Relaxed structures: WAlN2

In WAlN2, every Al atom was replaced by Si or Ta. Each began in the structure of WAlN2, and the atoms and the lattice relaxed within its symmetry.

WAlN2 (P3m1), relaxed in r2SCAN+SOC:
{"group": "P3m1", "cell": {"a": 2.976, "c": 5.768}, "sites": [["Al", "1b", "1/3", "2/3", 0.3739], ["N", "1b", "1/3", "2/3", 0.0498], ["N", "1c", "2/3", "1/3", 0.487], ["W", "1c", "2/3", "1/3", 0.8392]]}

WSiN2 (P3m1), relaxed in r2SCAN:
{"group": "P3m1", "cell": {"a": 2.877, "c": 5.793}, "sites": [["N", "1b", "1/3", "2/3", 0.0722], ["N", "1c", "2/3", "1/3", 0.4635], ["Si", "1b", "1/3", "2/3", 0.3658], ["W", "1c", "2/3", "1/3", 0.8485]]}

WSiN2 (P3m1), relaxed in PBEsol:
{"group": "P3m1", "cell": {"a": 2.874, "c": 5.77}, "sites": [["N", "1b", "1/3", "2/3", 0.0697], ["N", "1c", "2/3", "1/3", 0.467], ["Si", "1b", "1/3", "2/3", 0.3659], ["W", "1c", "2/3", "1/3", 0.8474]]}

WSiN2 (P3m1), relaxed in r2SCAN+SOC:
{"group": "P3m1", "cell": {"a": 2.876, "c": 5.798}, "sites": [["N", "1b", "1/3", "2/3", 0.0723], ["N", "1c", "2/3", "1/3", 0.4636], ["Si", "1b", "1/3", "2/3", 0.3655], ["W", "1c", "2/3", "1/3", 0.8486]]}

WSiN2 (P3m1), held on the lattice of WAlN2, relaxed in r2SCAN:
{"group": "P3m1", "cell": {"a": 2.976, "c": 5.768}, "sites": [["N", "1b", "1/3", "2/3", 0.071], ["N", "1c", "2/3", "1/3", 0.4597], ["Si", "1b", "1/3", "2/3", 0.3698], ["W", "1c", "2/3", "1/3", 0.8495]]}

WSiN2 (P3m1), held on the lattice of WAlN2, relaxed in PBEsol:
{"group": "P3m1", "cell": {"a": 2.97, "c": 5.765}, "sites": [["N", "1b", "1/3", "2/3", 0.0686], ["N", "1c", "2/3", "1/3", 0.463], ["Si", "1b", "1/3", "2/3", 0.3693], ["W", "1c", "2/3", "1/3", 0.849]]}
